Computed properties of Rb2PbSe2 (Ibam)

Rb2PbSe2 was built from Rb2PbTe2 (Ibam) by replacing Te by Se.

How was it computed?
Structure relaxed by HSE06 in the program VASP. Also run on that structure: LAK (VASP). Relaxed separately: r2SCAN (VASP) and the machine-learned potential PET-OMAD-S.

Computing times, on virtual CPUs of a shared Intel Xeon server
Method | k-points | One run
HSE06 (VASP) | 2×2×2 | 7.4 min on 8 CPUs
r2SCAN (VASP) | 4×4×4 | 3.7 min on 6 CPUs
LAK (VASP) | 4×4×4 | 8.6 min on 2 CPUs
HSE12 (VASP) | 2×2×2 | 8.2 min on 8 CPUs
PET-OMAD-S | n/a | under 1 s on 1 CPU
One run is the wall time to compute the 10-atom cell from scratch, at fixed geometry with those k-points, plus any analysis of its bands, orbitals and charges, which differs between methods. Semilocal runs correct the energies, forces and stresses of HSE06 (VASP) and HSE12 (VASP) for a coarse k-mesh, and a single run's time leaves them out.

A machine-learned potential finds that this structure, once disturbed, distorts and gains at least 7 meV per atom. Spin-orbit coupling is left out of the properties listed below, though the crystal holds Pb. The HSE06 k-mesh is coarse, which can put its gap about 0.05 eV off.

What does the calculation predict?
Property | HSE06 | r2SCAN | PET-OMAD-S | LAK
Band gap (eV) | 2.02 | 1.78 | n/a | 1.78
Formation energy (eV/atom) | −0.936 | −1.031 | −0.843 | n/a
Volume per atom (Å³) | 40.56 | 40.05 | 38.84 | n/a
Harmonic-mean electron mass (m_e) | 1.136 | 1.203 | n/a | n/a
Harmonic-mean hole mass (m_e) | 2.09 | 2.46 | n/a | n/a

In HSE06 the gap is indirect; the conduction edge is mainly Pb p and Se p. AK13 in the program VASP disagrees on the harmonic-mean electron mass, giving 2.274 m_e.

What is known of its stability?
At 0 K, PET-OMAD-S finds almost no stiffness against one strain.

Where are the atoms?
{"space_group": "Ibam (No. 72)", "abc_angstrom": [8.138, 13.665, 7.294], "angles": [90, 90, 90], "sites": [["Rb", "8j", 0.3558, 0.1448, 0], ["Se", "8j", 0.2781, 0.3911, 0], ["Pb", "4a", 0, 0, 0.25]]}